Relaxed structures: AlGa3As4

In AlGa3As4, every Ga atom was replaced by B or In. Each began in the structure of AlGa3As4, and the atoms and the lattice relaxed within its symmetry.

AlGa3As4 (P-43m), relaxed in WC (GPAW):
{"group": "P-43m", "cell": {"a": 5.687}, "sites": [["Al", "1b", 0.5, 0.5, 0.5], ["As", "4e", 0.2506, 0.2506, 0.7494], ["Ga", "3d", 0, 0, 0.5]]}

AlGa3As4 (P-43m), relaxed in LDA (CP2K):
{"group": "P-43m", "cell": {"a": 5.624}, "sites": [["Al", "1b", 0.5, 0.5, 0.5], ["As", "4e", 0.2503, 0.2503, 0.7497], ["Ga", "3d", 0, 0, 0.5]]}

AlB3As4 (P-43m), relaxed in r2SCAN (our DFT code):
{"group": "P-43m", "cell": {"a": 5.038}, "sites": [["Al", "1b", 0.5, 0.5, 0.5], ["As", "4e", 0.2341, 0.2341, 0.7659], ["B", "3d", 0, 0, 0.5]]}

AlB3As4 (P-43m), relaxed in LDA (CP2K):
{"group": "P-43m", "cell": {"a": 4.98}, "sites": [["Al", "1b", 0.5, 0.5, 0.5], ["As", "4e", 0.2335, 0.2335, 0.7665], ["B", "3d", 0, 0, 0.5]]}

AlIn3As4 (P-43m), relaxed in WC (GPAW):
{"group": "P-43m", "cell": {"a": 5.973}, "sites": [["Al", "1b", 0.5, 0.5, 0.5], ["As", "4e", 0.2602, 0.2602, 0.7398], ["In", "3d", 0, 0, 0.5]]}

AlIn3As4 (P-43m), relaxed in LDA (CP2K):
{"group": "P-43m", "cell": {"a": 5.936}, "sites": [["Al", "1b", 0.5, 0.5, 0.5], ["As", "4e", 0.2607, 0.2607, 0.7393], ["In", "3d", 0, 0, 0.5]]}

AlIn3As4 (P-43m), held on the lattice of AlGa3As4, relaxed in r2SCAN (our DFT code):
{"group": "P-43m", "cell": {"a": 5.67}, "sites": [["Al", "1b", 0.5, 0.5, 0.5], ["As", "4e", 0.2618, 0.2618, 0.7382], ["In", "3d", 0, 0, 0.5]]}

AlIn3As4 (P-43m), held on the lattice of AlGa3As4, relaxed in PBEsol (our DFT code):
{"group": "P-43m", "cell": {"a": 5.663}, "sites": [["Al", "1b", 0.5, 0.5, 0.5], ["As", "4e", 0.2614, 0.2614, 0.7386], ["In", "3d", 0, 0, 0.5]]}

AlIn3As4 (P-43m), held on the lattice of AlGa3As4, relaxed in LDA (CP2K):
{"group": "P-43m", "cell": {"a": 5.624}, "sites": [["Al", "1b", 0.5, 0.5, 0.5], ["As", "4e", 0.262, 0.262, 0.738], ["In", "3d", 0, 0, 0.5]]}
